Relaxed structures: La2GaTe

Films of La2GaTe with (001) faces were cut to different thicknesses. Each has the bulk's composition, and bare surfaces. Indices refer to the conventional cell of the ordered crystal (Cmcm). The in-plane lattice was held at the bulk's, and all atoms relaxed.

The (001) surface of La2GaTe (Cmcm), 4.4 Å film, relaxed in r2SCAN:
8
Lattice="12.4741 -0.0082 0 -0.8657 4.5741 0 0 0 15.1776" pbc="T T F"
La 1.163 0.22 6.241
Te 4.597 0.87 6.162
La 7.957 1.506 7.016
Ga 10.918 2.066 7.006
Ga 0.69 2.5 8.171
La 3.651 3.06 8.161
La 10.445 4.346 8.937
Te 7.011 3.696 9.015

The (001) surface of La2GaTe (Cmcm), 4.4 Å film, relaxed in PBEsol:
8
Lattice="12.3087 -0.0018 0 -0.8519 4.5014 0 0 0 15.1776" pbc="T T F"
Te 4.534 0.858 6.17
La 1.222 0.231 6.269
La 7.767 1.47 6.996
Ga 10.776 2.039 6.98
Ga 0.681 2.46 8.197
La 3.689 3.03 8.181
La 10.235 4.268 8.908
Te 6.923 3.642 9.007

The (001) surface of La2GaTe (Cmcm), 8.7 Å film, relaxed in r2SCAN:
16
Lattice="12.4741 -0.0082 0 -0.8657 4.5741 0 0 0 19.5327" pbc="T T F"
Te 4.642 0.879 6.164
La 1.336 0.253 6.343
La 7.952 1.505 6.722
Ga 11.051 2.092 6.771
Ga 0.588 2.48 8.336
La 3.821 3.092 8.414
Te 7.035 3.7 8.793
La 10.173 4.294 8.972
La 1.436 0.272 10.561
Te 4.573 0.866 10.74
La 7.788 1.474 11.118
Ga 11.021 2.086 11.197
Ga 0.557 2.474 12.761
La 3.656 3.061 12.81
La 10.272 4.313 13.189
Te 6.966 3.687 13.369

The (001) surface of La2GaTe (Cmcm), 8.7 Å film, relaxed in PBEsol:
16
Lattice="12.3087 -0.0018 0 -0.8519 4.5014 0 0 0 19.5327" pbc="T T F"
Te 4.505 0.853 6.22
La 1.332 0.252 6.518
La 7.676 1.453 6.766
Ga 10.809 2.046 6.809
Ga 0.447 2.416 8.513
La 3.773 3.045 8.487
Te 6.889 3.635 8.811
La 9.957 4.216 8.947
La 1.5 0.284 10.586
Te 4.568 0.865 10.722
La 7.684 1.454 11.046
Ga 11.01 2.084 11.019
Ga 0.647 2.454 12.724
La 3.78 3.047 12.767
La 10.125 4.248 13.015
Te 6.951 3.647 13.312

The (001) surface of La2GaTe (Cmcm), 13.1 Å film, relaxed in r2SCAN:
24
Lattice="12.4741 -0.0082 0 -0.8657 4.5741 0 0 0 23.8879" pbc="T T F"
Te 4.449 0.842 6.211
La 1.117 0.211 6.496
La 7.873 1.49 6.554
Ga 10.96 2.074 6.817
La 3.686 3.067 8.443
Ga 0.407 2.446 8.626
Te 6.893 3.674 8.581
La 10.017 4.265 8.895
Te 4.59 0.869 10.731
La 1.465 0.277 10.871
La 7.757 1.468 10.859
Ga 11.209 2.121 10.891
Ga 0.399 2.444 12.997
La 3.851 3.098 13.029
La 10.144 4.289 13.017
Te 7.019 3.697 13.157
La 1.592 0.301 14.993
Te 4.715 0.892 15.307
Ga 11.201 2.12 15.262
La 7.922 1.499 15.445
Ga 0.648 2.492 17.071
La 3.735 3.076 17.334
La 10.492 4.355 17.392
Te 7.159 3.724 17.677

The (001) surface of La2GaTe (Cmcm), 13.1 Å film, relaxed in PBEsol:
24
Lattice="12.3087 -0.0018 0 -0.8519 4.5014 0 0 0 23.8879" pbc="T T F"
Te 4.408 0.834 6.301
La 1.178 0.223 6.617
La 7.649 1.448 6.653
Ga 10.785 2.041 6.896
La 3.649 3.022 8.537
Ga 0.403 2.408 8.7
Te 6.786 3.616 8.667
La 9.867 4.199 8.936
Te 4.541 0.859 10.761
La 1.464 0.277 10.888
La 7.647 1.447 10.884
Ga 11.056 2.092 10.893
Ga 0.401 2.407 12.995
La 3.81 3.052 13.004
La 9.993 4.223 13
Te 6.916 3.64 13.127
La 1.59 0.301 14.952
Te 4.671 0.884 15.221
Ga 11.054 2.092 15.188
La 7.808 1.478 15.351
Ga 0.672 2.458 16.992
La 3.808 3.052 17.234
La 10.279 4.277 17.271
Te 7.049 3.665 17.587

The (001) surface of La2GaTe (Cmcm), 17.4 Å film, relaxed in r2SCAN:
32
Lattice="12.4741 -0.0082 0 -0.8657 4.5741 0 0 0 28.243" pbc="T T F"
Te 4.394 0.832 6.167
La 1.045 0.198 6.516
La 7.873 1.49 6.498
Ga 10.917 2.066 6.855
La 3.651 3.06 8.386
Te 6.87 3.669 8.497
Ga 0.392 2.443 8.654
La 9.993 4.26 8.917
Te 4.593 0.869 10.692
La 7.766 1.47 10.757
La 1.475 0.279 10.868
Ga 11.298 2.138 10.92
La 3.796 3.087 12.981
Te 6.985 3.691 13.021
La 10.133 4.287 13.012
Ga 0.464 2.457 13.078
La 1.475 0.279 15.231
Te 4.624 0.875 15.222
Ga 11.145 2.109 15.165
La 7.812 1.478 15.262
Ga 0.311 2.428 17.323
La 10.133 4.287 17.375
La 3.842 3.096 17.486
Te 7.016 3.697 17.551
La 1.616 0.306 19.326
Ga 11.217 2.123 19.589
Te 4.739 0.897 19.746
La 7.957 1.506 19.857
Ga 0.692 2.5 21.388
La 3.736 3.076 21.745
La 10.564 4.368 21.727
Te 7.214 3.734 22.076

The (001) surface of La2GaTe (Cmcm), 17.4 Å film, relaxed in PBEsol:
32
Lattice="12.3087 -0.0018 0 -0.8519 4.5014 0 0 0 28.243" pbc="T T F"
Te 4.382 0.829 6.298
La 7.644 1.447 6.642
La 1.139 0.215 6.669
Ga 10.755 2.036 6.959
La 3.637 3.02 8.531
Te 6.78 3.614 8.634
Ga 0.402 2.407 8.749
La 9.858 4.197 8.997
Te 4.556 0.862 10.763
La 7.663 1.45 10.829
La 1.485 0.281 10.912
Ga 11.142 2.109 10.963
La 3.758 3.043 12.992
La 9.991 4.222 13.026
Ga 0.465 2.419 13.098
Te 6.886 3.635 13.051
Ga 10.992 2.08 15.145
La 1.466 0.277 15.217
Te 4.57 0.865 15.192
La 7.699 1.457 15.251
Ga 0.315 2.391 17.28
La 9.971 4.218 17.331
La 3.793 3.049 17.414
Te 6.901 3.637 17.48
La 1.598 0.302 19.246
Ga 11.055 2.092 19.494
Te 4.677 0.885 19.609
La 7.82 1.48 19.712
Ga 0.701 2.464 21.284
La 3.813 3.053 21.601
La 10.318 4.284 21.574
Te 7.075 3.67 21.945
